Relaxed structures: Al3P2As

In Al3P2As, every As atom was replaced by N or Sb. Each began in the structure of Al3P2As, and the atoms and the lattice relaxed within its symmetry.

Al3P2N (P3m1), relaxed in LDA (Quantum ESPRESSO):
{"group": "P3m1", "cell": {"a": 3.577, "c": 8.92}, "sites": [["Al", "1a", 0, 0, 0.0367], ["Al", "1b", "1/3", "2/3", 0.303], ["Al", "1c", "2/3", "1/3", 0.6685], ["N", "1a", 0, 0, 0.2478], ["P", "1b", "1/3", "2/3", 0.5641], ["P", "1c", "2/3", "1/3", 0.9299]]}

Al3P2Sb (P3m1), held on the lattice of Al3P2As, relaxed in LDA (Quantum ESPRESSO):
{"group": "P3m1", "cell": {"a": 3.888, "c": 9.526}, "sites": [["Al", "1a", 0, 0, 0.9769], ["Al", "1b", "1/3", "2/3", 0.3574], ["Al", "1c", "2/3", "1/3", 0.6665], ["P", "1b", "1/3", "2/3", 0.5973], ["P", "1c", "2/3", "1/3", 0.9079], ["Sb", "1a", 0, 0, 0.244]]}
